Relaxed structures: WMoN2

In WMoN2, one Mo atom in 8 was replaced by Ti or Ta. All runs used one cell of 32 atoms, in which the atoms and the lattice relaxed.

WMoN2 (P63/mmc), relaxed in PBE (Quantum ESPRESSO):
{"group": "P6_3/mmc", "cell": {"a": 2.863, "c": 11.484}, "sites": [["Mo", "2a", 0, 0, 0], ["N", "4f", "1/3", "2/3", 0.6309], ["W", "2b", 0, 0, 0.25]]}

Ti substituting for Mo in WMoN2 (P63/mmc), 1 in 8, relaxed in PBE (Quantum ESPRESSO):
{"group": "P-3m1", "cell": {"a": 5.726, "c": 11.454}, "sites": [["Mo", "1a", 0, 0, 0], ["Mo", "3e", 0, 0.5, 0], ["Mo", "3f", 0, 0.5, 0.5], ["N", "2d", "1/3", "2/3", 0.6302], ["N", "2d", "1/3", "2/3", 0.8684], ["N", "6i", 0.1657, 0.3314, 0.3702], ["N", "6i", 0.1668, 0.3336, 0.1311], ["Ti", "1b", 0, 0, 0.5], ["W", "2c", 0, 0, 0.2514], ["W", "6i", 0.0011, 0.5006, 0.2506]]}

Ta substituting for Mo in WMoN2 (P63/mmc), 1 in 8, relaxed in PBE (Quantum ESPRESSO):
{"group": "P-3m1", "cell": {"a": 5.731, "c": 11.515}, "sites": [["Mo", "1a", 0, 0, 0], ["Mo", "3e", 0, 0.5, 0], ["Mo", "3f", 0, 0.5, 0.5], ["N", "2d", "1/3", "2/3", 0.6315], ["N", "2d", "1/3", "2/3", 0.869], ["N", "6i", 0.1659, 0.3319, 0.3682], ["N", "6i", 0.167, 0.3341, 0.1303], ["Ta", "1b", 0, 0, 0.5], ["W", "2c", 0, 0, 0.2485], ["W", "6i", 0.0003, 0.5001, 0.7506]]}
